Hexagonal LaNiCuSi from first principles

This crystal was built from SrNiCuSi (P63mc) by replacing Sr by La.

r2SCAN: meta-GGA DFT (our DFT code), gave the structure
PBEsol: plane-wave DFT (our DFT code), relaxed for itself

Computing times, on virtual CPUs of a shared AMD EPYC server
Method | k-points | One run
r2SCAN (our DFT code) | 10×10×4 | 63 s on 1 CPU
PBEsol (our DFT code) | 10×10×4 | 44 s on 1 CPU
MGGAC (VASP) | 10×10×4 | not given
revTPSS (VASP) | 10×10×4 | not given
HSE06 (our DFT code) | 8×8×3 | 62 s on 4 CPUs
PBEsol+DMFT (w2dynamics) | 12×12×4 | not given
One run is the wall time to compute the 8-atom cell from scratch, at fixed geometry with those k-points, plus any analysis of its bands, orbitals and charges, which differs between methods. DMFT's k-points and times are for primitive cells, which can have fewer atoms, and one run covers its bands and all the iterations of its loop.

The properties listed below are for a state with no moment on Ni. The resistivity is only the part that phonons cause in a perfect, ordered crystal, by the Boltzmann equation with harmonic phonons and no thermal expansion. In tests, half of 74 compounds measured 1.1 to 2 times r2SCAN's value, or 1.2 to 2.1 times PBEsol's, in part from their defects. A quarter measured more, carbides often several times as much, and a few about a third less than was computed. The mean over directions is the inverse of the mean conductivity, and is near a polycrystal's value.

The crystal is hexagonal (P63mc). Its primitive cell in fractional coordinates:
a, b, c = 4.063, 4.063, 10.116 Å; α, β, γ = 90°, 90°, 120°
Si 0 0 0.265
Si 0 0 0.765
Ni 0.3333 0.6667 0.289
Ni 0.6667 0.3333 0.789
Cu 0.3333 0.6667 0.7076
Cu 0.6667 0.3333 0.2076
La 0.3333 0.6667 0.0009
La 0.6667 0.3333 0.5009

Method | Formation energy (eV/atom) | Volume per atom (Å³) | Resistivity from phonons at 300 K (mean over directions), in μΩ cm | Bulk modulus (GPa)
r2SCAN | −0.530 | 18.08 | 38.2 | n/a
PBEsol | −0.539 | 17.60 | 33.9 | 103

It has no band gap in r2SCAN, and the states at the Fermi level are mainly La d and Ni d. It has none in HSE06 either. Dynamical mean-field theory (PBEsol+DMFT in w2dynamics; U = 8.5 eV and J = 0.93 eV on Ni d; no 4f states) describes the paramagnet at 600 K. Such results depend on U and J. The paramagnet is a Fermi liquid. It has a mass enhancement of 1.1 and no large unscreened d moment.

At 0 K, r2SCAN finds no imaginary vibration in a supercell of 256 atoms.